Relaxed structures: PbSn3O8

In PbSn3O8, every Sn atom was replaced by C or Ge. Each began in the structure of PbSn3O8, and the atoms and the lattice relaxed within its symmetry.

PbGe3O8 (Cmmm), held on the lattice of PbSn3O8, relaxed in PBE:
{"group": "Cmmm", "cell": {"a": 6.898, "b": 6.923, "c": 6.58}, "sites": [["Ge", "2a", 0, 0, 0], ["Ge", "4l", 0, 0.5, 0.2348], ["O", "4i", 0, 0.3151, 0], ["O", "4j", 0, 0.3286, 0.5], ["O", "8o", 0.1955, 0, 0.2219], ["Pb", "2d", 0, 0, 0.5]]}
